Orthorhombic Ag3CuAu2In2 from first principles

Ag3CuAu2In2 was built from Ag3Cu3In2 (Pmm2; itself made from Ag3Sn by substitution) by replacing 66.7% of the Cu by Au in an ordered pattern.

How was it computed?
Structure relaxed by PBEsol in the program VASP. Relaxed separately: the machine-learned potential PET-OMat-S.

Computing times, on virtual CPUs of a shared server
Method | k-points | One run
PBEsol (VASP) | 12×4×7 | 5 min on 1 CPU
r2SCAN+rVV10 (VASP) | 12×4×7 | 8.8 min on 6 CPUs
PET-OMat-S | n/a | under 1 s on 1 CPU
One run is the wall time to compute the 8-atom cell from scratch, at fixed geometry with those k-points, plus any analysis of its bands, orbitals and charges, which differs between methods.

The density of states is a broadened average over interpolated bands, and can be 20% or more from the value at the Fermi level itself.

What does the calculation predict?
Property | PBEsol | PET-OMat-S
Formation energy (eV/atom) | 0.029 | 0.028
Volume per atom (Å³) | 17.56 | 18.85
Bulk modulus (GPa) | n/a | 69
Density of states within 0.4 eV of E_F (states/eV per atom) | 0.27 | n/a

It has no band gap in PBEsol.

What is known of its stability?
At 0 K, PET-OMat-S finds a vibration that is very soft or unstable. In PBEsol it is unstable against its elements.

Where are the atoms?
Orthorhombic, Pmm2 (No. 25), with a = 2.991 Å, b = 9.170 Å, c = 5.122 Å
Cu 1b (0, 1/2, 0.987)
Au 2h (1/2, 0.270, 0.844)
Ag 1d (1/2, 1/2, 0.485), 2g (0, 0.259, 0.332)
In 1a (0, 0, 0.002), 1c (1/2, 0, 0.507)